Relaxed structures: Y2Ir3PdGa4

One point defect at a time was put into Y2Ir3PdGa4: Ga vacancy (site 1 of 3); Pd-on-Ir antisite (4-fold site). The perfect cell has 30 atoms. Its lattice was held, and the atoms relaxed.

Y2Ir3PdGa4 (P-4m2), relaxed in r2SCAN:
{"group": "P-4m2", "cell": {"a": 4.145, "c": 10.444}, "sites": [["Ga", "1c", 0.5, 0.5, 0.5], ["Ga", "1d", 0, 0, 0.5], ["Ga", "2g", 0, 0.5, 0.8697], ["Ir", "1a", 0, 0, 0], ["Ir", "2g", 0, 0.5, 0.636], ["Pd", "1b", 0.5, 0.5, 0], ["Y", "2g", 0, 0.5, 0.2482]]}

Y2Ir3PdGa4 (P-4m2), relaxed in PBEsol:
{"group": "P-4m2", "cell": {"a": 4.099, "c": 10.501}, "sites": [["Ga", "1c", 0.5, 0.5, 0.5], ["Ga", "1d", 0, 0, 0.5], ["Ga", "2g", 0, 0.5, 0.8687], ["Ir", "1a", 0, 0, 0], ["Ir", "2g", 0, 0.5, 0.6372], ["Pd", "1b", 0.5, 0.5, 0], ["Y", "2g", 0, 0.5, 0.2482]]}

Y2Ir3PdGa4 (P-4m2), relaxed in r2SCAN+SOC:
{"group": "P-4m2", "cell": {"a": 4.146, "c": 10.434}, "sites": [["Ga", "1c", 0.5, 0.5, 0.5], ["Ga", "1d", 0, 0, 0.5], ["Ga", "2g", 0, 0.5, 0.8695], ["Ir", "1a", 0, 0, 0], ["Ir", "2g", 0, 0.5, 0.636], ["Pd", "1b", 0.5, 0.5, 0], ["Y", "2g", 0, 0.5, 0.2503]]}

A neutral Ga vacancy (site 1 of 3) in Y2Ir3PdGa4 (P-4m2), 30-atom cell, relaxed in r2SCAN:
{"group": "C222", "cell": {"a": 5.861, "b": 17.584, "c": 10.444}, "sites": [["Ga", "2d", 0, 0, 0.5], ["Ga", "4h", 0, 0.1573, 0.5], ["Ga", "4h", 0, 0.3303, 0.5], ["Ga", "4k", 0.25, 0.25, 0.8728], ["Ga", "8l", 0.2446, 0.4197, 0.1476], ["Ir", "2a", 0, 0, 0], ["Ir", "4g", 0, 0.3376, 0], ["Ir", "4k", 0.25, 0.25, 0.6346], ["Ir", "8l", 0.1721, 0.4418, 0.392], ["Pd", "2b", 0, 0.5, 0], ["Pd", "4g", 0, 0.1622, 0], ["Y", "4k", 0.25, 0.25, 0.255], ["Y", "8l", 0.2413, 0.0854, 0.7461]]}

A neutral Ga vacancy (site 1 of 3) in Y2Ir3PdGa4 (P-4m2), 30-atom cell, relaxed in PBEsol:
{"group": "C222", "cell": {"a": 5.797, "b": 17.392, "c": 10.501}, "sites": [["Ga", "2d", 0, 0, 0.5], ["Ga", "4h", 0, 0.1576, 0.5], ["Ga", "4h", 0, 0.3285, 0.5], ["Ga", "4k", 0.25, 0.25, 0.8738], ["Ga", "8l", 0.2443, 0.4203, 0.1499], ["Ir", "2a", 0, 0, 0], ["Ir", "4g", 0, 0.3385, 0], ["Ir", "4k", 0.25, 0.25, 0.6382], ["Ir", "8l", 0.1698, 0.4416, 0.3928], ["Pd", "2b", 0, 0.5, 0], ["Pd", "4g", 0, 0.1614, 0], ["Y", "4k", 0.25, 0.25, 0.2524], ["Y", "8l", 0.2397, 0.0858, 0.7456]]}

A neutral Ga vacancy (site 1 of 3) in Y2Ir3PdGa4 (P-4m2), 30-atom cell, relaxed in r2SCAN+SOC:
{"group": "C222", "cell": {"a": 5.863, "b": 17.589, "c": 10.434}, "sites": [["Ga", "2d", 0, 0, 0.5], ["Ga", "4h", 0, 0.1576, 0.5], ["Ga", "4h", 0, 0.3295, 0.5], ["Ga", "4k", 0.25, 0.25, 0.8736], ["Ga", "8l", 0.2442, 0.42, 0.1487], ["Ir", "2a", 0, 0, 0], ["Ir", "4g", 0, 0.338, 0], ["Ir", "4k", 0.25, 0.25, 0.6357], ["Ir", "8l", 0.1712, 0.4417, 0.3936], ["Pd", "2b", 0, 0.5, 0], ["Pd", "4g", 0, 0.1617, 0], ["Y", "4k", 0.25, 0.25, 0.2541], ["Y", "8l", 0.2411, 0.0856, 0.7455]]}

A neutral Pd-on-Ir antisite (4-fold site) in Y2Ir3PdGa4 (P-4m2), 30-atom cell, relaxed in r2SCAN:
{"group": "C222", "cell": {"a": 5.861, "b": 17.584, "c": 10.444}, "sites": [["Ga", "2c", 0, 0.5, 0.5], ["Ga", "2d", 0, 0, 0.5], ["Ga", "4h", 0, 0.1671, 0.5], ["Ga", "4h", 0, 0.3337, 0.5], ["Ga", "4k", 0.25, 0.25, 0.8699], ["Ga", "8l", 0.2468, 0.4157, 0.1317], ["Ir", "4g", 0, 0.3337, 0], ["Ir", "4k", 0.25, 0.25, 0.6361], ["Ir", "8l", 0.2477, 0.0832, 0.3638], ["Pd", "2a", 0, 0, 0], ["Pd", "2b", 0, 0.5, 0], ["Pd", "4g", 0, 0.1659, 0], ["Y", "4k", 0.25, 0.25, 0.2512], ["Y", "8l", 0.246, 0.4152, 0.746]]}

A neutral Pd-on-Ir antisite (4-fold site) in Y2Ir3PdGa4 (P-4m2), 30-atom cell, relaxed in PBEsol:
{"group": "C222", "cell": {"a": 5.797, "b": 17.392, "c": 10.501}, "sites": [["Ga", "2c", 0, 0.5, 0.5], ["Ga", "2d", 0, 0, 0.5], ["Ga", "4h", 0, 0.1667, 0.5], ["Ga", "4h", 0, 0.334, 0.5], ["Ga", "4k", 0.25, 0.25, 0.8681], ["Ga", "8l", 0.2475, 0.4157, 0.1321], ["Ir", "4g", 0, 0.3334, 0], ["Ir", "4k", 0.25, 0.25, 0.6365], ["Ir", "8l", 0.248, 0.083, 0.3624], ["Pd", "2a", 0, 0, 0], ["Pd", "2b", 0, 0.5, 0], ["Pd", "4g", 0, 0.1663, 0], ["Y", "4k", 0.25, 0.25, 0.2517], ["Y", "8l", 0.2463, 0.4153, 0.7467]]}

A neutral Pd-on-Ir antisite (4-fold site) in Y2Ir3PdGa4 (P-4m2), 30-atom cell, relaxed in r2SCAN+SOC:
{"group": "C222", "cell": {"a": 5.863, "b": 17.589, "c": 10.434}, "sites": [["Ga", "2c", 0, 0.5, 0.5], ["Ga", "2d", 0, 0, 0.5], ["Ga", "4h", 0, 0.1667, 0.5], ["Ga", "4h", 0, 0.3341, 0.5], ["Ga", "4k", 0.25, 0.25, 0.869], ["Ga", "8l", 0.2465, 0.4155, 0.1315], ["Ir", "4g", 0, 0.3334, 0], ["Ir", "4k", 0.25, 0.25, 0.6354], ["Ir", "8l", 0.2477, 0.0829, 0.3634], ["Pd", "2a", 0, 0, 0], ["Pd", "2b", 0, 0.5, 0], ["Pd", "4g", 0, 0.1662, 0], ["Y", "4k", 0.25, 0.25, 0.254], ["Y", "8l", 0.2463, 0.4152, 0.7443]]}
